Relaxed structures: La2Rh3CuGa4

The amount of Pt in La2Rh3CuGa4 was varied, by putting it in place of one Rh atom (4-fold site) in cells of 40 and 20 atoms. In each cell the atoms and the lattice relaxed.

La2Rh3CuGa4 (P-4m2), relaxed in PBEsol:
{"group": "P-4m2", "cell": {"a": 4.256, "c": 10.114}, "sites": [["Cu", "1b", 0.5, 0.5, 0], ["Ga", "1c", 0.5, 0.5, 0.5], ["Ga", "1d", 0, 0, 0.5], ["Ga", "2g", 0, 0.5, 0.8767], ["La", "2g", 0, 0.5, 0.2458], ["Rh", "1a", 0, 0, 0], ["Rh", "2g", 0, 0.5, 0.631]]}

La2Rh3CuGa4 (P-4m2), relaxed in HISS:
{"group": "P-4m2", "cell": {"a": 4.322, "c": 10.003}, "sites": [["Cu", "1b", 0.5, 0.5, 0], ["Ga", "1c", 0.5, 0.5, 0.5], ["Ga", "1d", 0, 0, 0.5], ["Ga", "2g", 0, 0.5, 0.8779], ["La", "2g", 0, 0.5, 0.2458], ["Rh", "1a", 0, 0, 0], ["Rh", "2g", 0, 0.5, 0.6279]]}

La2Rh3CuGa4 (P-4m2), relaxed in HSE06:
{"group": "P-4m2", "cell": {"a": 4.325, "c": 10.057}, "sites": [["Cu", "1b", 0.5, 0.5, 0], ["Ga", "1c", 0.5, 0.5, 0.5], ["Ga", "1d", 0, 0, 0.5], ["Ga", "2g", 0, 0.5, 0.8774], ["La", "2g", 0, 0.5, 0.2455], ["Rh", "1a", 0, 0, 0], ["Rh", "2g", 0, 0.5, 0.6285]]}

Pt substituting for Rh (4-fold site) in La2Rh3CuGa4 (P-4m2), 8.33% Pt, relaxed in r2SCAN:
{"group": "I-4m2", "cell": {"a": 8.631, "c": 20.229}, "sites": [["Cu", "8g", 0.2478, 0.2478, 0.5], ["Ga", "2c", 0, 0.5, 0.25], ["Ga", "2d", 0, 0.5, 0.75], ["Ga", "4e", 0, 0, 0.2498], ["Ga", "8h", 0.2495, 0.2505, 0.75], ["Ga", "8i", 0, 0.2498, 0.4386], ["Ga", "8i", 0, 0.2529, 0.9385], ["La", "8i", 0, 0.2491, 0.6231], ["La", "8i", 0, 0.2511, 0.1234], ["Pt", "2a", 0, 0, 0], ["Rh", "2b", 0, 0, 0.5], ["Rh", "4f", 0, 0.5, 0.0006], ["Rh", "8i", 0, 0.2497, 0.8145], ["Rh", "8i", 0, 0.25, 0.3142]]}

Pt substituting for Rh (4-fold site) in La2Rh3CuGa4 (P-4m2), 8.33% Pt, relaxed in PBEsol:
{"group": "I-4m2", "cell": {"a": 8.53, "c": 20.215}, "sites": [["Cu", "8g", 0.2485, 0.2485, 0.5], ["Ga", "2c", 0, 0.5, 0.25], ["Ga", "2d", 0, 0.5, 0.75], ["Ga", "4e", 0, 0, 0.25], ["Ga", "8h", 0.2498, 0.2502, 0.75], ["Ga", "8i", 0, 0.2498, 0.4384], ["Ga", "8i", 0, 0.253, 0.9379], ["La", "8i", 0, 0.2491, 0.6234], ["La", "8i", 0, 0.2511, 0.1238], ["Pt", "2a", 0, 0, 0], ["Rh", "2b", 0, 0, 0.5], ["Rh", "4f", 0, 0.5, 0.0005], ["Rh", "8i", 0, 0.2497, 0.8152], ["Rh", "8i", 0, 0.2501, 0.3153]]}

Pt substituting for Rh (4-fold site) in La2Rh3CuGa4 (P-4m2), 8.33% Pt, relaxed in HISS:
{"group": "I-4m2", "cell": {"a": 8.695, "c": 19.86}, "sites": [["Cu", "8g", 0.2478, 0.2478, 0.5], ["Ga", "2c", 0, 0.5, 0.25], ["Ga", "2d", 0, 0.5, 0.75], ["Ga", "4e", 0, 0, 0.2498], ["Ga", "8h", 0.2495, 0.2505, 0.75], ["Ga", "8i", 0, 0.2497, 0.4389], ["Ga", "8i", 0, 0.2531, 0.9384], ["La", "8i", 0, 0.2486, 0.6228], ["La", "8i", 0, 0.2518, 0.1232], ["Pt", "2a", 0, 0, 0], ["Rh", "2b", 0, 0, 0.5], ["Rh", "4f", 0, 0.5, 0.0004], ["Rh", "8i", 0, 0.2494, 0.8131], ["Rh", "8i", 0, 0.25, 0.3131]]}

Pt substituting for Rh (4-fold site) in La2Rh3CuGa4 (P-4m2), 8.33% Pt, relaxed in HSE06:
{"group": "I-4m2", "cell": {"a": 8.683, "c": 20.047}, "sites": [["Cu", "8g", 0.2481, 0.2481, 0.5], ["Ga", "2c", 0, 0.5, 0.25], ["Ga", "2d", 0, 0.5, 0.75], ["Ga", "4e", 0, 0, 0.2499], ["Ga", "8h", 0.2496, 0.2504, 0.75], ["Ga", "8i", 0, 0.2497, 0.4387], ["Ga", "8i", 0, 0.2532, 0.9382], ["La", "8i", 0, 0.2487, 0.623], ["La", "8i", 0, 0.2516, 0.1234], ["Pt", "2a", 0, 0, 0], ["Rh", "2b", 0, 0, 0.5], ["Rh", "4f", 0, 0.5, 0.0006], ["Rh", "8i", 0, 0.2494, 0.8137], ["Rh", "8i", 0, 0.2501, 0.3137]]}

Pt substituting for Rh (4-fold site) in La2Rh3CuGa4 (P-4m2), 16.7% Pt, relaxed in r2SCAN:
{"group": "I-42m", "cell": {"a": 6.109, "c": 20.249}, "sites": [["Cu", "4c", 0, 0.5, 0], ["Ga", "4d", 0, 0.5, 0.25], ["Ga", "4e", 0, 0, 0.2504], ["Ga", "8i", 0.2468, 0.2468, 0.4376], ["La", "8i", 0.2493, 0.2493, 0.1234], ["Pt", "2a", 0, 0, 0], ["Rh", "2b", 0, 0, 0.5], ["Rh", "8i", 0.2495, 0.2495, 0.8142]]}

Pt substituting for Rh (4-fold site) in La2Rh3CuGa4 (P-4m2), 16.7% Pt, relaxed in PBEsol:
{"group": "I-42m", "cell": {"a": 6.003, "c": 20.45}, "sites": [["Cu", "4c", 0, 0.5, 0], ["Ga", "4d", 0, 0.5, 0.25], ["Ga", "4e", 0, 0, 0.2503], ["Ga", "8i", 0.2464, 0.2464, 0.4371], ["La", "8i", 0.2491, 0.2491, 0.1247], ["Pt", "2a", 0, 0, 0], ["Rh", "2b", 0, 0, 0.5], ["Rh", "8i", 0.2496, 0.2496, 0.8156]]}

Pt substituting for Rh (4-fold site) in La2Rh3CuGa4 (P-4m2), 16.7% Pt, relaxed in HISS:
{"group": "I-42m", "cell": {"a": 6.176, "c": 19.769}, "sites": [["Cu", "4c", 0, 0.5, 0], ["Ga", "4d", 0, 0.5, 0.25], ["Ga", "4e", 0, 0, 0.2505], ["Ga", "8i", 0.2467, 0.2467, 0.4375], ["La", "8i", 0.2494, 0.2494, 0.1225], ["Pt", "2a", 0, 0, 0], ["Rh", "2b", 0, 0, 0.5], ["Rh", "8i", 0.2494, 0.2494, 0.8121]]}

Pt substituting for Rh (4-fold site) in La2Rh3CuGa4 (P-4m2), 16.7% Pt, relaxed in HSE06:
{"group": "I-42m", "cell": {"a": 6.176, "c": 19.89}, "sites": [["Cu", "4c", 0, 0.5, 0], ["Ga", "4d", 0, 0.5, 0.25], ["Ga", "4e", 0, 0, 0.2506], ["Ga", "8i", 0.2465, 0.2465, 0.4374], ["La", "8i", 0.2493, 0.2493, 0.1226], ["Pt", "2a", 0, 0, 0], ["Rh", "2b", 0, 0, 0.5], ["Rh", "8i", 0.2491, 0.2491, 0.8126]]}
